Relaxed structures: Ba2LaRuO6

In Ba2LaRuO6, one O atom in 18 (site 2 of 3) was replaced by Al or Ge. All runs used one cell of 30 atoms, in which the atoms and the lattice relaxed.

Ba2LaRuO6 (P-1), spin-polarized, not the ground state, relaxed in CAM-B3LYP:
{"group": "P-1", "cell": {"a": 6.031, "b": 6.035, "c": 6.064, "alpha": 60.29, "beta": 60.52, "gamma": 60.12}, "sites": [["Ba", "2i", 0.2487, 0.2488, 0.2556], ["La", "1a", 0, 0, 0], ["O", "2i", 0.2443, 0.3039, 0.6998], ["O", "2i", 0.2525, 0.759, 0.6927], ["O", "2i", 0.3267, 0.724, 0.2232], ["Ru", "1h", 0.5, 0.5, 0.5]]}

Ge substituting for O (site 2 of 3) in Ba2LaRuO6 (P-1), 1 in 18, spin-polarized, not the ground state, relaxed in r2SCAN:
30
Lattice="-3.2436 1.988 4.9143 6.4538 -3.6091 4.7943 9.252 4.8947 0.1539" pbc="T T T"
La 9.103 4.858 0.395
O 5.471 1.875 1.069
Ba 2.951 1.632 1.217
O 1.831 -0.912 1.356
Ru 6.888 2.581 2.102
Ru 3.309 -1.697 2.481
O 8.426 2.942 3.21
Ge 5.577 4.305 3.248
O 1.269 2.74 3.508
O 4.77 -2.615 3.566
O 3.355 -0.013 3.604
Ba 6.157 -0.217 3.82
O 5.57 2.529 3.81
Ba 0.01 0.42 3.937
O 11.292 2.409 3.893
La 3.233 2.047 4.861
La 9.355 1.623 5.017
O 4.654 4.728 5.252
Ba 3.095 -1.299 6.109
O 7.477 0.754 6.115
O 1.478 0.983 6.192
O 6.004 -1.702 6.259
O 4.671 0.884 6.364
Ba 6.539 3.267 6.393
O 9.241 3.564 6.351
O 10.585 0.775 6.96
Ru 6.161 -0.03 7.381
O 4.79 -0.801 8.609
O 6.244 1.623 8.59
Ba 8.942 1.877 8.65

Ge substituting for O (site 2 of 3) in Ba2LaRuO6 (P-1), 1 in 18, spin-polarized, not the ground state, relaxed in PBEsol:
30
Lattice="-3.2278 1.9714 4.8819 6.3854 -3.5901 4.7427 9.1501 4.8275 0.1261" pbc="T T T"
La 8.997 4.783 0.376
O 5.382 1.872 1.034
Ba 2.898 1.616 1.218
O 1.803 -0.911 1.348
Ru 6.809 2.537 2.059
Ru 3.283 -1.692 2.452
O 8.341 2.909 3.149
Ge 5.528 4.258 3.215
O 4.721 -2.615 3.517
O 1.258 2.695 3.469
O 3.333 -0.026 3.566
Ba 6.076 -0.225 3.773
O 11.157 2.346 3.838
O 5.515 2.462 3.761
Ba -0.036 0.433 3.926
La 3.179 2.019 4.821
La 9.251 1.587 4.946
O 4.581 4.647 5.187
O 7.387 0.729 6.048
Ba 3.046 -1.293 6.055
O 1.473 0.975 6.121
O 5.922 -1.697 6.198
O 4.616 0.868 6.308
Ba 6.452 3.212 6.335
O 9.125 3.511 6.262
O 10.469 0.773 6.859
Ru 6.079 -0.05 7.312
O 4.719 -0.824 8.545
O 6.156 1.571 8.511
Ba 8.83 1.831 8.545

Ge substituting for O (site 2 of 3) in Ba2LaRuO6 (P-1), 1 in 18, spin-polarized, not the ground state, relaxed in HSE06:
30
Lattice="-3.2365 1.9936 4.9017 6.4385 -3.5981 4.7725 9.2313 4.8914 0.1602" pbc="T T T"
La 9.093 4.874 0.41
O 5.463 1.866 1.062
Ba 2.944 1.669 1.215
O 1.863 -0.904 1.387
Ru 6.865 2.581 2.099
Ru 3.305 -1.704 2.468
O 8.399 2.95 3.202
Ge 5.557 4.335 3.293
O 1.315 2.692 3.478
O 3.416 -0.082 3.552
Ba 6.18 -0.216 3.812
O 5.545 2.552 3.779
Ba -0.059 0.468 3.923
O 11.294 2.409 3.895
La 3.183 2.033 4.861
La 9.337 1.652 5
O 4.654 4.762 5.223
Ba 3.128 -1.293 6.099
O 7.467 0.754 6.094
O 1.461 0.945 6.139
O 5.968 -1.709 6.216
O 4.626 0.906 6.353
Ba 6.467 3.214 6.383
O 9.155 3.596 6.358
O 10.595 0.868 6.94
Ru 6.153 -0.02 7.361
O 1.52 -0.619 8.396
O 4.784 -0.781 8.598
O 6.238 1.653 8.592
Ba 8.903 1.87 8.622

Ge substituting for O (site 2 of 3) in Ba2LaRuO6 (P-1), 1 in 18, spin-polarized, not the ground state, relaxed in CAM-B3LYP:
30
Lattice="-3.246 1.9993 4.9363 6.4667 -3.6344 4.823 9.2626 4.9194 0.1582" pbc="T T T"
La 9.137 4.916 0.385
O 5.495 1.877 1.061
Ba 2.97 1.667 1.239
O 1.861 -0.926 1.416
Ru 6.879 2.595 2.13
Ru 3.314 -1.728 2.491
O 8.396 2.927 3.284
Ge 5.571 4.362 3.302
O 1.354 2.669 3.485
O 3.432 -0.106 3.579
Ba 6.212 -0.223 3.829
O 5.516 2.592 3.802
Ba -0.026 0.433 3.94
O 11.345 2.408 3.935
La 3.185 2.026 4.892
La 9.381 1.644 5.053
O 4.68 4.838 5.309
Ba 3.158 -1.307 6.14
O 7.458 0.75 6.156
O 1.444 0.929 6.189
O 6.004 -1.74 6.264
O 4.63 0.915 6.417
Ba 6.483 3.243 6.43
O 9.179 3.6 6.42
O 10.648 0.871 6.995
Ru 6.184 -0.037 7.418
O 1.542 -0.628 8.446
O 4.859 -0.819 8.661
O 6.266 1.645 8.669
Ba 8.936 1.847 8.698
